Orthorhombic WTiSi2 from first principles

The starting structure is that of TiSi (Pmm2), with 1/2 of the Ti replaced by W in one ordered arrangement.

Method
We optimised the atoms and lattice with plane-wave r2SCAN in VASP, keeping the symmetry. We then ran all-electron WC (FLEUR) on the result. For comparison we relaxed it with PBEsol (GPAW) and the machine-learned potential PET-MAD-S 1.6.

Computing times, on virtual CPUs of a shared server
Method | k-points | One run
r2SCAN (VASP) | 13×10×8 | not given
r2SCAN (GPAW) | 13×10×8 | 1.8 min on 8 CPUs
PBEsol (GPAW) | 13×10×8 | 2.1 min on 2 CPUs
WC (FLEUR) | 13×10×8 | not given
TPSS (Quantum ESPRESSO) | 13×10×8 | not given
PET-MAD-S 1.6 | n/a | under 1 s on 1 CPU
One run is the wall time to compute the 4-atom cell from scratch, at fixed geometry with those k-points, plus any analysis of its bands, orbitals and charges, which differs between methods.

The density of states is a broadened average over interpolated bands, and can be 20% or more from the value at the Fermi level itself. The Fermi velocity is from interpolated bands, which at times puts it 10 to 20% too low. The k-mesh alone can make changes of about 3% in the density of states, so its trend here is hardly resolved.

Structure
data_WTiSi2
_symmetry_space_group_name_H-M 'Pmm2'
_symmetry_Int_Tables_number 25
_cell_length_a 3.067
_cell_length_b 4.011
_cell_length_c 4.732
_cell_angle_alpha 90
_cell_angle_beta 90
_cell_angle_gamma 90
loop_
_atom_site_label
_atom_site_fract_x
_atom_site_fract_y
_atom_site_fract_z
Si1 0 0.5 0.6194
Si2 0.5 0.5 0.1304
Ti1 0 0 0.9767
W1 0.5 0 0.4766

Stability
At 0 K, PET-MAD-S 1.6 finds no imaginary vibration in a supercell of 64 atoms.

Properties
Property | r2SCAN | PBEsol | PET-MAD-S 1.6 | WC
Formation energy (eV/atom) | −0.256 | −0.367 | −0.248 | n/a
Volume per atom (Å³) | 14.56 | 14.39 | 14.49 | n/a
Bulk modulus (GPa) | n/a | n/a | 178 | n/a
Density of states at E_F (states/eV per atom) | 0.37 | 0.40 | n/a | 0.41
Mean Fermi velocity (10⁵ m/s) | 6.4 | 6.0 | n/a | 5.8

It has no band gap in r2SCAN, and the states at the Fermi level are mainly W d and Ti d.